Relaxed structures: HfTiSi2O8

Biaxial strain was applied to HfTiSi2O8 in the (001) plane. Positive strain is tensile. Indices refer to the conventional cell of the ordered crystal (Pm). The atoms and the rest of the lattice relaxed, so that the only stress is the imposed one.

HfTiSi2O8 (Pm), relaxed in PBE (VASP):
{"group": "Pm", "cell": {"a": 4.45, "b": 2.917, "c": 9.083, "beta": 90.06}, "sites": [["Hf", "1a", 0.499, 0, 0.2376], ["O", "1a", 0.18, 0, 0.0701], ["O", "1a", 0.2185, 0, 0.6195], ["O", "1a", 0.8025, 0, 0.8916], ["O", "1a", 0.8057, 0, 0.4207], ["O", "1b", 0.2877, 0.5, 0.3473], ["O", "1b", 0.3041, 0.5, 0.8509], ["O", "1b", 0.6787, 0.5, 0.6715], ["O", "1b", 0.7318, 0.5, 0.1271], ["Si", "1a", 0.4974, 0, 0.761], ["Si", "1b", 0.9994, 0.5, 0.9819], ["Ti", "1b", 0.9952, 0.5, 0.5209]]}

HfTiSi2O8 (Pm), -1% biaxial strain in the (001) plane, relaxed in PBE (VASP):
{"group": "Pm", "cell": {"a": 4.405, "b": 2.888, "c": 9.174, "beta": 90.1}, "sites": [["Hf", "1a", 0.499, 0, 0.2377], ["O", "1a", 0.1848, 0, 0.0683], ["O", "1a", 0.2205, 0, 0.6185], ["O", "1a", 0.7989, 0, 0.4222], ["O", "1a", 0.8021, 0, 0.8931], ["O", "1b", 0.281, 0.5, 0.3459], ["O", "1b", 0.3032, 0.5, 0.8494], ["O", "1b", 0.6823, 0.5, 0.6733], ["O", "1b", 0.7345, 0.5, 0.1277], ["Si", "1a", 0.4983, 0, 0.7612], ["Si", "1b", 0.0005, 0.5, 0.9817], ["Ti", "1b", 0.9948, 0.5, 0.5209]]}

HfTiSi2O8 (Pm), -2% biaxial strain in the (001) plane, relaxed in PBE (VASP):
{"group": "Pm", "cell": {"a": 4.361, "b": 2.859, "c": 9.266, "beta": 90.15}, "sites": [["Hf", "1a", 0.499, 0, 0.2378], ["O", "1a", 0.1899, 0, 0.0666], ["O", "1a", 0.2231, 0, 0.6173], ["O", "1a", 0.7915, 0, 0.4239], ["O", "1a", 0.8011, 0, 0.8948], ["O", "1b", 0.2736, 0.5, 0.3442], ["O", "1b", 0.3018, 0.5, 0.8477], ["O", "1b", 0.6865, 0.5, 0.6752], ["O", "1b", 0.7376, 0.5, 0.1286], ["Si", "1a", 0.4994, 0, 0.7614], ["Si", "1b", 0.0018, 0.5, 0.9816], ["Ti", "1b", 0.9945, 0.5, 0.5208]]}

HfTiSi2O8 (Pm), -3% biaxial strain in the (001) plane, relaxed in PBE (VASP):
{"group": "Pm", "cell": {"a": 4.316, "b": 2.829, "c": 9.356, "beta": 90.19}, "sites": [["Hf", "1a", 0.4992, 0, 0.238], ["O", "1a", 0.1953, 0, 0.0649], ["O", "1a", 0.2259, 0, 0.6161], ["O", "1a", 0.784, 0, 0.4255], ["O", "1a", 0.7997, 0, 0.8965], ["O", "1b", 0.2662, 0.5, 0.3427], ["O", "1b", 0.3001, 0.5, 0.846], ["O", "1b", 0.6909, 0.5, 0.6771], ["O", "1b", 0.741, 0.5, 0.1295], ["Si", "1a", 0.5006, 0, 0.7616], ["Si", "1b", 0.0031, 0.5, 0.9815], ["Ti", "1b", 0.9942, 0.5, 0.5207]]}

HfTiSi2O8 (Pm), -3% biaxial strain in the (001) plane, other dimensions held, relaxed in PBE (VASP):
{"group": "Pm", "cell": {"a": 4.316, "b": 2.829, "c": 9.083, "beta": 90.06}, "sites": [["Hf", "1a", 0.5003, 0, 0.2388], ["O", "1a", 0.1927, 0, 0.0666], ["O", "1a", 0.2266, 0, 0.6163], ["O", "1a", 0.7831, 0, 0.4255], ["O", "1a", 0.8015, 0, 0.8947], ["O", "1b", 0.2633, 0.5, 0.3432], ["O", "1b", 0.3021, 0.5, 0.8475], ["O", "1b", 0.689, 0.5, 0.6752], ["O", "1b", 0.7408, 0.5, 0.1292], ["Si", "1a", 0.5011, 0, 0.7613], ["Si", "1b", 0.0035, 0.5, 0.9814], ["Ti", "1b", 0.9959, 0.5, 0.5203]]}
